Relaxed structures: B3N2P

In B3N2P, every P atom was replaced by As or Sb. Each began in the structure of B3N2P, and the atoms and the lattice relaxed within its symmetry.

B3N2As (P63/mmc), held on the lattice of B3N2P, relaxed in rVV10 (Quantum ESPRESSO):
{"group": "P6_3/mmc", "cell": {"a": 2.809, "c": 20.433}, "sites": [["As", "2c", "1/3", "2/3", 0.25], ["B", "2b", 0, 0, 0.25], ["B", "4e", 0, 0, 0.0818], ["N", "4f", "1/3", "2/3", 0.5817]]}
